Crystal record: W2VSi3 (Cm)

W2VSi3 was modelled from W2GeSi3 (Cm; itself made from WSi2 by substitution) by replacing Ge by V.

Method
VASP relaxed the cell in r2SCAN, with PBE PAW potentials (Si, V_sv, W_sv), a 500 eV cutoff, Gaussian smearing of 0.1 eV. A copy was also relaxed with PBEsol (VASP) and the machine-learned potential PET-OMAD-S.

Computing times, on virtual CPUs of a shared Intel Xeon server
Method | k-points | One run
r2SCAN (VASP) | 12×12×6 | 4.4 min on 4 CPUs
PBEsol (VASP) | 12×12×6 | 2.5 min on 2 CPUs
PET-OMAD-S | n/a | under 1 s on 1 CPU
One run is the wall time to compute the 6-atom cell from scratch, at fixed geometry with those k-points, plus any analysis of its bands, orbitals and charges, which differs between methods.

The density of states is a broadened average over interpolated bands, and can be 20% or more from the value at the Fermi level itself.

Structure
data_W2VSi3
_symmetry_space_group_name_H-M 'Cm'
_symmetry_Int_Tables_number 8
_cell_length_a 8.825
_cell_length_b 3.26
_cell_length_c 6.026
_cell_angle_alpha 90
_cell_angle_beta 104.3
_cell_angle_gamma 90
loop_
_atom_site_label
_atom_site_fract_x
_atom_site_fract_y
_atom_site_fract_z
Si1 0.6271 0 0.7623
Si2 0.6793 0 0.3606
Si3 0.347 0 0.1533
V1 0.325 0 0.735
W1 0.0436 0 0.0185
W2 0.978 0 0.4703

Stability
At 0 K, PET-OMAD-S finds no imaginary vibration in a supercell of 48 atoms.

Properties
Method | Formation energy (eV/atom) | Volume per atom (Å³) | Bulk modulus (GPa) | Density of states at E_F (states/eV per atom)
r2SCAN | −0.222 | 14.00 | n/a | 0.46
PBEsol | −0.313 | 13.85 | n/a | 0.52
PET-OMAD-S | −0.311 | 13.83 | 208 | n/a

It has no band gap in r2SCAN, and the states at the Fermi level are mainly W d and V d.